Relaxed structures: Pb4Sn2S3Se3

In Pb4Sn2S3Se3, one Pb atom in 8 (site 4 of 4) was replaced by Ga, Ge or Tl. All runs used one cell of 24 atoms, in which the atoms and the lattice relaxed.

Pb4Sn2S3Se3 (P1), relaxed in PBEsol:
24
Lattice="-0.0055 -8.3941 -0.0021 2.4576 4.1969 -6.8611 8.5394 -2.0912 6.8437" pbc="T T T"
Pb 2.45 -4.196 -6.849
Pb 2.453 0.001 -6.848
S 3.704 -2.099 -5.133
S 3.706 2.098 -5.132
Sn 4.824 -4.193 -3.488
Sn 4.827 0.004 -3.487
Se 2.568 -4.198 -1.77
Se 6.073 -2.097 -1.784
Se 2.571 -0.001 -1.769
Se 6.076 2.1 -1.783
Sn 7.188 -4.191 0.004
Sn 7.191 0.006 0.005
Pb 3.646 -6.291 0.15
Pb 3.649 -2.094 0.151
Se 8.527 -6.292 1.59
Se 8.529 -2.095 1.591
S 5.024 -4.194 1.674
S 5.027 0.003 1.675
Pb 9.682 -8.386 3.434
Pb 9.685 -4.189 3.435
Pb 6.102 -6.288 3.493
Pb 6.105 -2.091 3.494
S 7.373 -8.389 5.126
S 7.375 -4.192 5.127

Ga substituting for Pb (site 4 of 4) in Pb4Sn2S3Se3 (P1), 1 in 8, relaxed in PBEsol:
24
Lattice="0.0017 -8.2767 -0.0186 2.3901 4.1226 -6.8222 8.4825 -2.0556 6.8675" pbc="T T T"
S 3.599 -2.095 -5.065
S 3.633 2.071 -5.068
Sn 4.837 -4.134 -3.523
Sn 4.796 -0.015 -3.498
Se 6.073 -2.07 -1.779
Se 2.521 -4.132 -1.744
Se 2.488 -0.021 -1.723
Se 5.98 2.059 -1.72
Pb 0.021 -4.132 -0.047
Sn 7.181 -4.133 -0.011
Sn 7.186 0 -0.013
Pb 10.789 2.066 0.01
Pb 3.647 -6.215 0.156
Pb 3.743 -2.067 0.154
Se 8.431 -2.063 1.645
Se 8.347 -6.217 1.686
S 4.926 -8.243 1.755
S 4.932 -4.176 1.767
Pb 9.648 -8.253 3.456
Ga 6.062 -6.2 3.466
Pb 9.612 -4.146 3.463
Pb 6.067 -2.062 3.481
S 7.237 -8.225 5.161
S 7.217 -4.168 5.181

Ga substituting for Pb (site 4 of 4) in Pb4Sn2S3Se3 (P1), 1 in 8, relaxed in r2SCAN:
24
Lattice="0.0271 -8.4288 -0.0432 2.4592 4.1709 -6.8731 8.7073 -2.0991 6.8999" pbc="T T T"
S 3.807 -2.127 -5.077
S 3.766 1.939 -5.119
Sn 4.882 -4.156 -3.462
Sn 4.787 -0.016 -3.525
Se 2.634 -4.242 -1.8
Se 6.225 -2.175 -1.782
Se 2.613 -0.025 -1.766
Se 6.207 -6.34 -1.748
Sn 7.252 -4.22 -0.007
Pb 11.124 -2.107 -0.03
Sn 7.264 0.016 0.044
Pb 11.062 2.067 -0.019
Pb 3.749 -6.326 0.144
Pb 3.805 -2.117 0.141
Se 8.67 -6.35 1.621
Se 8.681 -2.134 1.628
S 5.179 -4.254 1.669
S 5.168 -0.018 1.678
Pb 9.868 -8.43 3.421
Ga 6.234 -6.292 3.44
Pb 9.826 -4.223 3.452
Pb 6.219 -2.074 3.523
S 7.593 -8.502 5.135
S 7.581 -4.208 5.171

Ge substituting for Pb (site 4 of 4) in Pb4Sn2S3Se3 (P1), 1 in 8, relaxed in PBEsol:
24
Lattice="-0.0151 -8.3883 0.0078 2.4118 4.205 -6.8324 8.4593 -2.0882 6.8474" pbc="T T T"
Pb 2.406 -4.2 -6.756
S 3.535 -2.161 -5.165
S 3.605 2.206 -5.168
Sn 4.843 -4.2 -3.486
Sn 4.877 -0.012 -3.417
Se 2.506 -4.2 -1.765
Se 6.095 -2.054 -1.843
Se 2.499 0.038 -1.757
Se 5.939 2.09 -1.79
Pb 0.043 -4.203 0.016
Sn 7.147 -0.008 0.044
Sn 7.143 -4.184 0.08
Pb 3.646 -6.295 0.219
Pb 3.705 -2.089 0.151
Se 8.394 -2.089 1.6
Se 8.311 -6.256 1.674
S 4.93 -4.143 1.723
S 4.91 -0.015 1.71
Pb 9.615 -8.356 3.465
Pb 9.617 -4.204 3.478
Pb 6.047 -2.097 3.487
Ge 6.175 -6.286 3.696
S 7.154 -8.16 5.042
S 7.13 -4.379 5.037

Ge substituting for Pb (site 4 of 4) in Pb4Sn2S3Se3 (P1), 1 in 8, relaxed in r2SCAN:
24
Lattice="-0.0848 -8.6616 0.0213 2.5191 4.3727 -7.0046 8.5677 -2.0971 6.971" pbc="T T T"
Pb 2.491 -0.052 -6.969
Pb 2.409 -4.293 -6.877
S 3.533 -2.238 -5.449
S 3.722 2.484 -5.295
Sn 4.779 -4.454 -3.551
Sn 4.941 0.01 -3.344
Se 6.017 2.165 -1.933
Se 2.524 -4.347 -1.842
Se 6.203 -1.949 -1.816
Se 2.601 0.148 -1.787
Pb 3.749 -2.13 0.12
Sn 7.183 -0.055 0.057
Sn 7.231 -4.238 0.172
Pb 3.602 -6.57 0.269
Se 8.515 -2.106 1.592
S 5.016 -0.076 1.593
Se 8.47 -6.295 1.732
S 5.092 -4.103 1.682
Pb 9.713 -8.526 3.514
Pb 9.737 -4.314 3.529
Pb 6.069 -2.239 3.54
Ge 6.34 -6.385 3.813
S 7.268 -4.498 5.007
S 7.34 -8.197 5.091

Ge substituting for Pb (site 4 of 4) in Pb4Sn2S3Se3 (P1), 1 in 8, relaxed in HISS:
24
Lattice="-0.1219 -8.757 -0.0167 2.5426 4.4002 -6.9891 8.5535 -2.0524 6.9574" pbc="T T T"
Pb 2.486 -0.099 -6.98
Pb 2.4 -4.349 -6.879
S 3.483 -2.307 -5.542
S 3.747 2.592 -5.243
Sn 4.741 -4.543 -3.562
Pb 1.15 -6.482 -3.468
Sn 4.915 0.02 -3.312
Se 5.983 2.144 -1.98
Se 2.492 -4.432 -1.873
Se 6.163 -1.881 -1.761
Se 2.607 0.188 -1.753
Pb 3.762 -2.138 0.106
Sn 7.144 -0.071 0.056
Pb 3.531 -6.684 0.215
Sn 7.231 -4.221 0.186
S 4.989 -0.106 1.543
Se 8.486 -2.131 1.565
S 5.126 -4.061 1.672
Se 8.472 -6.26 1.754
Pb 9.708 -4.325 3.499
Pb 6.038 -2.275 3.515
Ge 6.391 -6.38 3.74
S 7.258 -4.513 4.922
S 7.376 -8.141 5.054

Tl substituting for Pb (site 4 of 4) in Pb4Sn2S3Se3 (P1), 1 in 8, relaxed in PBEsol:
24
Lattice="-0.0006 -8.3351 -0.0223 2.4272 4.1497 -6.8751 8.5468 -2.0654 6.8994" pbc="T T T"
S 3.711 -2.063 -5.091
S 3.665 2.015 -5.063
Sn 4.827 -4.169 -3.509
Sn 4.802 -0.008 -3.523
Se 2.525 -4.19 -1.807
Se 2.547 0.016 -1.801
Se 6.008 -2.103 -1.726
Se 6.062 2.088 -1.743
Pb 0.007 -4.164 -0.021
Sn 7.176 -4.155 -0.008
Sn 7.175 0.004 0.017
Pb 3.67 -6.248 0.14
Pb 3.685 -2.081 0.126
Se 8.531 -6.24 1.58
Se 8.498 -2.083 1.613
S 4.972 -4.118 1.657
S 4.971 -0.048 1.665
Pb 9.691 -8.315 3.44
Tl 6.128 -6.243 3.515
Pb 9.68 -4.152 3.465
Pb 6.124 -2.072 3.521
S 7.389 -8.395 5.241
S 7.415 -4.096 5.243
Pb 8.541 -2.071 6.889

Tl substituting for Pb (site 4 of 4) in Pb4Sn2S3Se3 (P1), 1 in 8, relaxed in r2SCAN:
24
Lattice="-0.0127 -8.5649 0.0042 2.556 4.2898 -7.0053 8.6379 -2.1319 6.904" pbc="T T T"
Pb 2.546 0.021 -6.952
S 3.883 -1.954 -5.218
S 3.762 1.92 -5.222
Sn 4.791 0.038 -3.621
Sn 4.909 -4.239 -3.4
Se 2.6 -4.323 -1.86
Se 2.627 0.013 -1.896
Se 6.201 -6.343 -1.841
Se 6.06 -2.24 -1.794
Pb 11.132 -6.383 -0.113
Sn 7.184 -4.267 -0.059
Sn 7.288 0.029 0.029
Pb 3.751 -2.113 0.13
Pb 3.734 -6.404 0.167
Se 8.657 -6.432 1.48
S 5.108 -4.245 1.522
Se 8.637 -2.159 1.519
S 5.183 -0.043 1.558
Pb 9.83 -4.258 3.43
Pb 9.829 -0.001 3.377
Tl 6.187 -6.377 3.594
Pb 6.246 -2.113 3.57
S 7.568 -8.73 5.155
S 7.656 -4.127 5.179
